Sb6Se2Te7 (Cm)

The starting structure is that of Sb2Te3 (R-3m), with 2/9 of the Te replaced by Se in one ordered arrangement.

VASP relaxed the cell in HSE06+D3, with PBE PAW potentials (Se, Sb_GW, Te_GW), a 370 eV cutoff, Gaussian smearing of 0.02 eV, 25% exact exchange screened at 0.2 1/Å, Pulay mixing, and energies, forces and stresses corrected to twice the k-points along each axis by r2SCAN's change. A copy was also relaxed with r2SCAN+D3(BJ) (our DFT code) and the machine-learned potential SevenNet-0+D3(BJ).

Computing times, on virtual CPUs of a shared Intel Xeon server
Method | k-points | One run
HSE06+D3 (VASP) | 3×3×3 | not given
r2SCAN+D3(BJ) (our DFT code) | 6×6×6 | 2.6 min on 12 CPUs
r2SCAN+D3(BJ) (our DFT code, second run) | 6×6×6 | 2.5 min on 6 CPUs
mTASK (VASP) | 6×6×6 | not given
HSEsol (our DFT code) | 4×4×4 | 3.4 min on 8 CPUs
SevenNet-0+D3(BJ) | n/a | under 1 s on 1 CPU
One run is the wall time to compute the 15-atom cell from scratch, at fixed geometry with those k-points, plus any analysis of its bands, orbitals and charges, which differs between methods. Semilocal runs correct the energies, forces and stresses of HSE06+D3 (VASP) and HSEsol (our DFT code) for a coarse k-mesh, and a single run's time leaves them out.

Spin-orbit coupling is left out of the properties listed below, though the crystal holds Sb and Te. HSE06+D3 (VASP): In tests on layered crystals, this functional mostly had a layer's own lattice within 1%, but put the layers 2 to 3% too far apart. The HSE06+D3 k-mesh is coarse, which can put its gap about 0.1 eV off.

The crystal is monoclinic (Cm). Its primitive cell in POSCAR format:
Sb6Se2Te7
1.0
0 -4.1993 0
-10.2308 2.0997 -0.0262
-1.277 2.0997 -10.8566
Se Sb Te
2 6 7
Direct
0.7031 0.335 0.0711
0.0008 0.0012 0.0005
0.1908 0.1902 0.1915
0.4728 0.8204 0.1251
0.8658 0.1973 0.5342
0.1375 0.8092 0.4658
0.5311 0.183 0.8793
0.8061 0.8093 0.803
0.9523 0.6513 0.2533
0.6211 0.6428 0.5995
0.3783 0.36 0.3965
0.6691 0.0051 0.333
0.2862 0.6408 0.9316
0.0509 0.3522 0.7495
0.3341 0.002 0.6662

Method | Band gap (eV) | Formation energy (eV/atom) | Volume per atom (Å³) | Bulk modulus (GPa)
HSE06+D3 | 0.39 | n/a | 31.09 | n/a
r2SCAN+D3(BJ) | 0.27 | −0.161 | 31.50 | n/a
SevenNet-0+D3(BJ) | n/a | −0.187 | 30.27 | 44

In HSE06+D3 the gap is direct; the valence edge is mainly Te p and Sb s.

At 0 K, SevenNet-0+D3(BJ) finds no imaginary vibration in a supercell of 60 atoms.